Crystal record: In6AlGaP8 (P1)

This crystal was derived from In3GaP4 (Cm; itself made from InP by substitution) by replacing 50% of the Ga by Al in an ordered pattern.

We optimised the atoms and lattice with plane-wave PBE in VASP. We then ran the hybrid HSE06@PBE (GPAW) on the result. For comparison we relaxed it with the machine-learned potential PET-MAD-S 1.6.

Computing times, on virtual CPUs of a shared server
Method | k-points | One run
PBE (VASP) | 4×4×4 | not given
MS2 (GPAW) | 4×4×4 | 27 min on 8 CPUs
HSE06@PBE (GPAW) | 2×2×2 | 2.8 min on 4 CPUs
PET-MAD-S 1.6 | n/a | under 1 s on 1 CPU
One run is the wall time to compute the 16-atom cell from scratch, at fixed geometry with those k-points, plus any analysis of its bands, orbitals and charges, which differs between methods.

The formation energy's elemental references include orthorhombic P.

The crystal is triclinic (P1). Its primitive cell in POSCAR format:
In6AlGaP8
1.0
-2.0604 -7.6537 0.001
2.0603 -4.3356 -6.3268
8.2417 -0.0001 0.0002
P Al Ga In
8 1 1 6
Direct
0.7647 0.126 0.1589
0.7648 0.126 0.6604
0.3573 0.0186 0.8346
0.3575 0.0184 0.3349
0.2857 0.5886 0.6743
0.284 0.5897 0.1735
0.8414 0.5149 0.8316
0.8428 0.5155 0.3319
0.6642 0.336 0.832
0.6641 0.3367 0.3318
0.5887 0.9205 0.6671
0.5884 0.9206 0.167
0.1686 0.8309 0.8342
0.1686 0.8307 0.3347
0.0797 0.4137 0.6668
0.0797 0.4133 0.1663

Method | Band gap (eV) | Formation energy (eV/atom) | Volume per atom (Å³) | Bulk modulus (GPa)
PBE | 0.75 | −0.282 | 24.95 | n/a
HSE06@PBE | 1.44 | n/a | n/a | n/a
PET-MAD-S 1.6 | n/a | −0.413 | 24.32 | 68

In PBE the gap is direct in this ordered cell; the valence edge is mainly P p; the conduction edge is mainly P s and In s. The tight-binding model GFN1-xTB has no result, as it failed a test of convergence.

At 0 K, PET-MAD-S 1.6 finds no imaginary vibration at the zone centre.